Relaxed structures: Ta3Nb2VC6

In Ta3Nb2VC6, one Ta atom in 12 (site 2 of 3) was replaced by Sc or Ti. All runs used one cell of 48 atoms, in which the atoms and the lattice relaxed.

Ta3Nb2VC6 (P3m1), relaxed in r2SCAN:
{"group": "P3m1", "cell": {"a": 3.133, "c": 15.267}, "sites": [["C", "1a", 0, 0, 0.0916], ["C", "1a", 0, 0, 0.5833], ["C", "1b", "1/3", "2/3", 0.2435], ["C", "1b", "1/3", "2/3", 0.7517], ["C", "1c", "2/3", "1/3", 0.4096], ["C", "1c", "2/3", "1/3", 0.9208], ["Nb", "1b", "1/3", "2/3", 0.0085], ["Nb", "1b", "1/3", "2/3", 0.4972], ["Ta", "1a", 0, 0, 0.3257], ["Ta", "1a", 0, 0, 0.8363], ["Ta", "1c", "2/3", "1/3", 0.6664], ["V", "1c", "2/3", "1/3", 0.1654]]}

Ta3Nb2VC6 (P3m1), relaxed in PBEsol:
{"group": "P3m1", "cell": {"a": 3.115, "c": 15.168}, "sites": [["C", "1a", 0, 0, 0.2482], ["C", "1a", 0, 0, 0.7575], ["C", "1b", "1/3", "2/3", 0.0785], ["C", "1b", "1/3", "2/3", 0.5903], ["C", "1c", "2/3", "1/3", 0.4172], ["C", "1c", "2/3", "1/3", 0.9079], ["Nb", "1a", 0, 0, 0.503], ["Nb", "1a", 0, 0, 0.9915], ["Ta", "1b", "1/3", "2/3", 0.3336], ["Ta", "1c", "2/3", "1/3", 0.1634], ["Ta", "1c", "2/3", "1/3", 0.6745], ["V", "1b", "1/3", "2/3", 0.8343]]}

Ta3Nb2VC6 (P3m1), relaxed in HSE06:
{"group": "P3m1", "cell": {"a": 3.118, "c": 15.186}, "sites": [["C", "1a", 0, 0, 0.2482], ["C", "1a", 0, 0, 0.7575], ["C", "1b", "1/3", "2/3", 0.4173], ["C", "1b", "1/3", "2/3", 0.9078], ["C", "1c", "2/3", "1/3", 0.0782], ["C", "1c", "2/3", "1/3", 0.5904], ["Nb", "1a", 0, 0, 0.5032], ["Nb", "1a", 0, 0, 0.9908], ["Ta", "1b", "1/3", "2/3", 0.1634], ["Ta", "1b", "1/3", "2/3", 0.6746], ["Ta", "1c", "2/3", "1/3", 0.3337], ["V", "1c", "2/3", "1/3", 0.8349]]}

Sc substituting for Ta (site 2 of 3) in Ta3Nb2VC6 (P3m1), 1 in 12, relaxed in r2SCAN:
{"group": "P3m1", "cell": {"a": 6.271, "c": 15.287}, "sites": [["C", "1a", 0, 0, 0.0786], ["C", "1a", 0, 0, 0.5904], ["C", "1b", "1/3", "2/3", 0.2482], ["C", "1b", "1/3", "2/3", 0.7573], ["C", "1c", "2/3", "1/3", 0.417], ["C", "1c", "2/3", "1/3", 0.9093], ["C", "3d", 0.0007, 0.5004, 0.5907], ["C", "3d", 0.0022, 0.5011, 0.0787], ["C", "3d", 0.1662, 0.3324, 0.9081], ["C", "3d", 0.1693, 0.3386, 0.4182], ["C", "3d", 0.3345, 0.1672, 0.7566], ["C", "3d", 0.338, 0.169, 0.2468], ["Nb", "1b", "1/3", "2/3", 0.506], ["Nb", "1b", "1/3", "2/3", 0.99], ["Nb", "3d", 0.3321, 0.166, 0.5022], ["Nb", "3d", 0.3364, 0.1682, 0.9926], ["Sc", "1a", 0, 0, 0.3329], ["Ta", "1c", "2/3", "1/3", 0.1618], ["Ta", "1c", "2/3", "1/3", 0.6712], ["Ta", "3d", 0.0006, 0.5003, 0.3341], ["Ta", "3d", 0.1661, 0.3323, 0.6756], ["Ta", "3d", 0.1667, 0.3334, 0.1635], ["V", "1a", 0, 0, 0.8368], ["V", "3d", 0.5081, 0.0161, 0.8331]]}

Sc substituting for Ta (site 2 of 3) in Ta3Nb2VC6 (P3m1), 1 in 12, relaxed in PBEsol:
{"group": "P3m1", "cell": {"a": 6.233, "c": 15.184}, "sites": [["C", "1a", 0, 0, 0.0782], ["C", "1a", 0, 0, 0.5904], ["C", "1b", "1/3", "2/3", 0.2481], ["C", "1b", "1/3", "2/3", 0.7579], ["C", "1c", "2/3", "1/3", 0.4174], ["C", "1c", "2/3", "1/3", 0.9078], ["C", "3d", 0.0007, 0.5004, 0.0781], ["C", "3d", 0.1668, 0.3335, 0.9077], ["C", "3d", 0.1689, 0.3377, 0.4185], ["C", "3d", 0.3335, 0.1668, 0.7577], ["C", "3d", 0.3375, 0.1687, 0.247], ["C", "3d", 0.5002, 0.0004, 0.5905], ["Nb", "1b", "1/3", "2/3", 0.5054], ["Nb", "1b", "1/3", "2/3", 0.9924], ["Nb", "3d", 0.3324, 0.1662, 0.5028], ["Nb", "3d", 0.3337, 0.1668, 0.9917], ["Sc", "1a", 0, 0, 0.3333], ["Ta", "1c", "2/3", "1/3", 0.1612], ["Ta", "1c", "2/3", "1/3", 0.6737], ["Ta", "3d", 0.0005, 0.5003, 0.3338], ["Ta", "3d", 0.1664, 0.3327, 0.1633], ["Ta", "3d", 0.1666, 0.3331, 0.6748], ["V", "1a", 0, 0, 0.8341], ["V", "3d", 0.5005, 0.0011, 0.8339]]}

Sc substituting for Ta (site 2 of 3) in Ta3Nb2VC6 (P3m1), 1 in 12, relaxed in HSE06:
{"group": "P3m1", "cell": {"a": 6.24, "c": 15.214}, "sites": [["C", "1a", 0, 0, 0.0776], ["C", "1a", 0, 0, 0.5905], ["C", "1b", "1/3", "2/3", 0.2481], ["C", "1b", "1/3", "2/3", 0.7586], ["C", "1c", "2/3", "1/3", 0.4176], ["C", "1c", "2/3", "1/3", 0.9099], ["C", "3d", 0.0014, 0.5007, 0.5907], ["C", "3d", 0.0028, 0.5014, 0.0778], ["C", "3d", 0.1659, 0.3318, 0.9073], ["C", "3d", 0.169, 0.3381, 0.4187], ["C", "3d", 0.3353, 0.1677, 0.7573], ["C", "3d", 0.3375, 0.1687, 0.2467], ["Nb", "1b", "1/3", "2/3", 0.5065], ["Nb", "1b", "1/3", "2/3", 0.9885], ["Nb", "3d", 0.332, 0.166, 0.5023], ["Nb", "3d", 0.3375, 0.1688, 0.9922], ["Sc", "1a", 0, 0, 0.333], ["Ta", "1c", "2/3", "1/3", 0.1616], ["Ta", "1c", "2/3", "1/3", 0.6703], ["Ta", "3d", 0.0005, 0.5003, 0.3343], ["Ta", "3d", 0.1662, 0.3324, 0.6763], ["Ta", "3d", 0.1668, 0.3337, 0.1632], ["V", "1a", 0, 0, 0.8381], ["V", "3d", 0.5119, 0.0238, 0.8332]]}

Ti substituting for Ta (site 2 of 3) in Ta3Nb2VC6 (P3m1), 1 in 12, relaxed in r2SCAN:
{"group": "P3m1", "cell": {"a": 6.259, "c": 15.254}, "sites": [["C", "1a", 0, 0, 0.0798], ["C", "1a", 0, 0, 0.5901], ["C", "1b", "1/3", "2/3", 0.2483], ["C", "1b", "1/3", "2/3", 0.7557], ["C", "1c", "2/3", "1/3", 0.4166], ["C", "1c", "2/3", "1/3", 0.9081], ["C", "3d", 0.1656, 0.3311, 0.416], ["C", "3d", 0.1672, 0.3344, 0.9087], ["C", "3d", 0.3319, 0.1659, 0.2491], ["C", "3d", 0.3326, 0.1663, 0.7567], ["C", "3d", 0.5005, 0.001, 0.5897], ["C", "3d", 0.5006, 0.0012, 0.0795], ["Nb", "1b", "1/3", "2/3", 0.5028], ["Nb", "1b", "1/3", "2/3", 0.9948], ["Nb", "3d", 0.3313, 0.1657, 0.5018], ["Nb", "3d", 0.3317, 0.1658, 0.9912], ["Ta", "1c", "2/3", "1/3", 0.1626], ["Ta", "1c", "2/3", "1/3", 0.6755], ["Ta", "3d", 0.0009, 0.5004, 0.3336], ["Ta", "3d", 0.1659, 0.3319, 0.1649], ["Ta", "3d", 0.167, 0.334, 0.6735], ["Ti", "1a", 0, 0, 0.3338], ["V", "1a", 0, 0, 0.8321], ["V", "3d", 0.0122, 0.5061, 0.835]]}

Ti substituting for Ta (site 2 of 3) in Ta3Nb2VC6 (P3m1), 1 in 12, relaxed in PBEsol:
{"group": "P3m1", "cell": {"a": 6.22, "c": 15.154}, "sites": [["C", "1a", 0, 0, 0.0789], ["C", "1a", 0, 0, 0.5898], ["C", "1b", "1/3", "2/3", 0.2484], ["C", "1b", "1/3", "2/3", 0.7574], ["C", "1c", "2/3", "1/3", 0.4171], ["C", "1c", "2/3", "1/3", 0.9079], ["C", "3d", 0.0001, 0.5001, 0.5896], ["C", "3d", 0.1654, 0.3308, 0.4163], ["C", "3d", 0.1668, 0.3336, 0.908], ["C", "3d", 0.3311, 0.1656, 0.2492], ["C", "3d", 0.3336, 0.1668, 0.7575], ["C", "3d", 0.5002, 0.0003, 0.079], ["Nb", "1b", "1/3", "2/3", 0.5032], ["Nb", "1b", "1/3", "2/3", 0.9928], ["Nb", "3d", 0.3316, 0.1658, 0.502], ["Nb", "3d", 0.3331, 0.1665, 0.992], ["Ta", "1c", "2/3", "1/3", 0.1632], ["Ta", "1c", "2/3", "1/3", 0.6738], ["Ta", "3d", 0.0003, 0.5002, 0.3337], ["Ta", "3d", 0.166, 0.332, 0.1643], ["Ta", "3d", 0.1666, 0.3332, 0.6742], ["Ti", "1a", 0, 0, 0.3336], ["V", "1a", 0, 0, 0.834], ["V", "3d", 0.0011, 0.5006, 0.8341]]}

Ti substituting for Ta (site 2 of 3) in Ta3Nb2VC6 (P3m1), 1 in 12, relaxed in HSE06:
{"group": "P3m1", "cell": {"a": 6.228, "c": 15.172}, "sites": [["C", "1a", 0, 0, 0.0788], ["C", "1a", 0, 0, 0.5901], ["C", "1b", "1/3", "2/3", 0.2482], ["C", "1b", "1/3", "2/3", 0.7559], ["C", "1c", "2/3", "1/3", 0.4172], ["C", "1c", "2/3", "1/3", 0.9071], ["C", "3d", 0.165, 0.33, 0.4164], ["C", "3d", 0.1674, 0.3349, 0.9084], ["C", "3d", 0.3311, 0.1656, 0.2492], ["C", "3d", 0.3322, 0.1661, 0.7579], ["C", "3d", 0.5008, 0.0016, 0.5897], ["C", "3d", 0.5009, 0.0019, 0.0785], ["Nb", "1b", "1/3", "2/3", 0.5026], ["Nb", "1b", "1/3", "2/3", 0.9953], ["Nb", "3d", 0.3311, 0.1656, 0.9901], ["Nb", "3d", 0.3314, 0.1657, 0.5022], ["Ta", "1c", "2/3", "1/3", 0.1621], ["Ta", "1c", "2/3", "1/3", 0.6769], ["Ta", "3d", 0.0012, 0.5006, 0.3337], ["Ta", "3d", 0.1661, 0.3322, 0.1647], ["Ta", "3d", 0.1673, 0.3345, 0.6736], ["Ti", "1a", 0, 0, 0.3342], ["V", "1a", 0, 0, 0.8316], ["V", "3d", 0.0193, 0.5096, 0.8355]]}
